Relaxed structures: CaCu2AlS4

One point defect at a time was put into CaCu2AlS4: Al vacancy; S-on-Al antisite. The perfect cell has 32 atoms. Its lattice was held, and the atoms relaxed.

A neutral Al vacancy in CaCu2AlS4 (I-42m), 32-atom cell, relaxed in r2SCAN:
{"group": "I-4m2", "cell": {"a": 8.926, "c": 15.089}, "sites": [["Al", "2a", 0, 0, 0], ["Al", "2c", 0, 0.5, 0.25], ["Al", "2d", 0, 0.5, 0.75], ["Ca", "4e", 0, 0, 0.2637], ["Ca", "4f", 0, 0.5, 0.0025], ["Cu", "16j", 0.2428, 0.2517, 0.3778], ["S", "8i", 0, 0.2029, 0.4153], ["S", "8i", 0, 0.2062, 0.9139], ["S", "8i", 0, 0.2947, 0.1628], ["S", "8i", 0, 0.2949, 0.6627]]}

A neutral Al vacancy in CaCu2AlS4 (I-42m), 32-atom cell, relaxed in PBEsol:
{"group": "I-4m2", "cell": {"a": 8.876, "c": 14.722}, "sites": [["Al", "2a", 0, 0, 0], ["Al", "2c", 0, 0.5, 0.25], ["Al", "2d", 0, 0.5, 0.75], ["Ca", "4e", 0, 0, 0.2611], ["Ca", "4f", 0, 0.5, 0.0017], ["Cu", "16j", 0.2423, 0.2508, 0.3796], ["S", "8i", 0, 0.1994, 0.4163], ["S", "8i", 0, 0.2067, 0.9104], ["S", "8i", 0, 0.2933, 0.6603], ["S", "8i", 0, 0.2944, 0.1594]]}

A neutral S-on-Al antisite in CaCu2AlS4 (I-42m), 32-atom cell, relaxed in r2SCAN:
32
Lattice="6.3114 -6.3114 0 -6.3114 -6.3114 0 -6.3114 0 -7.5443" pbc="T T T"
Al -3.171 -3.153 -7.458
Al -3.392 -9.684 -7.377
Ca -6.284 -6.266 -7.443
S -4.431 -8.029 -6.252
S -8.048 -4.413 -6.252
S -1.803 -4.439 -6.202
S -4.458 -1.784 -6.202
S -4.764 -11.056 -5.783
Cu -6.303 -9.341 -5.772
Cu -9.36 -6.284 -5.773
Cu -3.119 -6.271 -5.591
Cu -6.29 -3.101 -5.59
S -7.616 -7.597 -5.013
S -4.994 -4.976 -5.004
S -1.34 -7.633 -4.825
Al -6.307 -6.289 -3.75
Ca -3.147 -3.128 -3.809
Ca -3.288 -9.581 -3.697
S -0.066 -6.359 -3.707
S -1.373 -11.36 -2.495
S -5.067 -7.666 -2.495
S 1.159 -7.569 -2.471
S -1.276 -5.134 -2.471
Cu -0.088 -9.493 -1.869
Cu -3.2 -6.381 -1.867
Cu 3.134 -6.409 -1.775
Cu -0.117 -3.159 -1.777
S -4.419 -4.4 -1.554
S 1.837 -4.456 -1.202
S -1.854 -8.147 -1.134
S -1.99 -1.971 -1.13
Ca -6.294 -6.276 -0.157

A neutral S-on-Al antisite in CaCu2AlS4 (I-42m), 32-atom cell, relaxed in PBEsol:
32
Lattice="6.2765 -6.2765 0 -6.2765 -6.2765 0 -6.2765 0 -7.3611" pbc="T T T"
Ca -6.259 -6.24 -7.259
Al -3.159 -3.14 -7.295
Al -3.386 -9.644 -7.195
S -4.399 -7.986 -6.04
S -8.005 -4.381 -6.04
S -1.781 -4.41 -6.032
S -4.429 -1.762 -6.031
S -4.748 -11.006 -5.626
Cu -6.268 -9.288 -5.629
Cu -9.307 -6.249 -5.63
Cu -3.086 -6.228 -5.457
Cu -6.247 -3.068 -5.453
S -7.572 -7.553 -4.924
S -4.954 -4.936 -4.934
S -1.304 -7.562 -4.768
Al -6.262 -6.244 -3.655
Ca -3.115 -3.096 -3.728
Ca -3.241 -9.499 -3.622
S -0.029 -6.288 -3.612
S -1.383 -11.301 -2.393
S -5.043 -7.641 -2.393
S 1.158 -7.553 -2.374
S -1.294 -5.1 -2.375
Cu -0.087 -9.455 -1.829
Cu -3.196 -6.345 -1.83
Cu 3.101 -6.385 -1.735
Cu -0.128 -3.158 -1.737
S -4.409 -4.391 -1.565
S -1.845 -8.103 -1.169
S 1.811 -4.447 -1.224
S -1.984 -1.966 -1.115
Ca -6.283 -6.265 -0.122
